Relaxed structures: MoCo3

Films of MoCo3 with (111) faces were cut to different thicknesses. Each has the bulk's composition, and bare surfaces. The in-plane lattice was held at the bulk's, and all atoms relaxed.

MoCo3 (Pm-3m), spin-polarized, relaxed in PBEsol (GPAW):
{"group": "Pm-3m", "cell": {"a": 3.548}, "sites": [["Co", "3c", 0, 0.5, 0.5], ["Mo", "1a", 0, 0, 0]]}

The (111) surface of MoCo3 (Pm-3m), 4.1 Å film, spin-polarized, relaxed in PBEsol (GPAW):
8
Lattice="5.0172 0 0 -2.5086 4.345 0 0 0 15.0442" pbc="T T F"
Co 0 1.454 6.542
Co -1.25 3.618 6.542
Co 1.25 3.618 6.542
Mo 2.509 1.448 6.599
Mo 0 2.897 8.445
Co 1.259 0.727 8.502
Co 3.758 0.727 8.502
Co 2.509 2.891 8.502

The (111) surface of MoCo3 (Pm-3m), 6.1 Å film, spin-polarized, relaxed in PBEsol (GPAW):
12
Lattice="5.0172 0 0 -2.5086 4.345 0 0 0 17.0883" pbc="T T F"
Co 0 1.447 6.547
Mo 2.509 1.448 6.531
Co -1.256 3.622 6.547
Co 1.256 3.622 6.547
Co 1.254 0.724 8.544
Co 3.763 0.724 8.544
Mo 0 2.897 8.544
Co 2.509 2.897 8.544
Co 2.509 0.002 10.541
Co 1.256 2.172 10.541
Co 3.761 2.172 10.541
Mo 0 0 10.557

The (111) surface of MoCo3 (Pm-3m), 8.2 Å film, spin-polarized, relaxed in PBEsol (GPAW):
16
Lattice="5.0172 0 0 -2.5086 4.345 0 0 0 19.1325" pbc="T T F"
Co 0 1.441 6.52
Co -1.26 3.624 6.52
Co 1.26 3.624 6.52
Mo 2.509 1.448 6.586
Mo 0 2.897 8.413
Co 1.257 0.726 8.551
Co 3.76 0.726 8.551
Co 2.509 2.893 8.551
Co 2.509 0.003 10.582
Co 1.257 2.171 10.582
Co 3.76 2.171 10.582
Mo 0 0 10.72
Mo 2.509 1.448 12.547
Co 0 1.455 12.613
Co -1.248 3.617 12.613
Co 1.248 3.617 12.613
